Relaxed structures: Pt3Ni

In Pt3Ni, one Ni atom in 8 was replaced by Co or Cu. All runs used one cell of 32 atoms, in which the atoms and the lattice relaxed.

Pt3Ni (Pmmm), spin-polarized, relaxed in PBEsol:
{"group": "Pmmm", "cell": {"a": 2.723, "b": 3.769, "c": 5.464}, "sites": [["Ni", "1a", 0, 0, 0], ["Pt", "1c", 0, 0, 0.5], ["Pt", "2t", 0.5, 0.5, 0.2398]]}

Co substituting for Ni in Pt3Ni (Pmmm), 1 in 8, spin-polarized, relaxed in PBEsol:
{"group": "Fmmm", "cell": {"a": 10.88, "b": 10.923, "c": 15.115}, "sites": [["Co", "4a", 0, 0, 0], ["Ni", "4b", 0, 0, 0.5], ["Ni", "8d", 0.25, 0, 0.25], ["Ni", "8g", 0.2473, 0, 0], ["Ni", "8i", 0, 0, 0.2507], ["Pt", "8c", 0, 0.25, 0.25], ["Pt", "8e", 0.25, 0.25, 0], ["Pt", "8f", 0.25, 0.25, 0.25], ["Pt", "8h", 0, 0.2486, 0], ["Pt", "32p", 0.1248, 0.1199, 0.1252], ["Pt", "32p", 0.125, 0.12, 0.3755]]}

Cu substituting for Ni in Pt3Ni (Pmmm), 1 in 8, spin-polarized, relaxed in PBEsol:
{"group": "Fmmm", "cell": {"a": 10.894, "b": 10.929, "c": 15.09}, "sites": [["Cu", "4a", 0, 0, 0], ["Ni", "4b", 0, 0, 0.5], ["Ni", "8d", 0.25, 0, 0.25], ["Ni", "8g", 0.2497, 0, 0.5], ["Ni", "8i", 0, 0, 0.2501], ["Pt", "8c", 0, 0.25, 0.25], ["Pt", "8e", 0.25, 0.25, 0], ["Pt", "8f", 0.25, 0.25, 0.25], ["Pt", "8h", 0, 0.2499, 0], ["Pt", "32p", 0.125, 0.12, 0.3752], ["Pt", "32p", 0.1253, 0.1201, 0.1256]]}
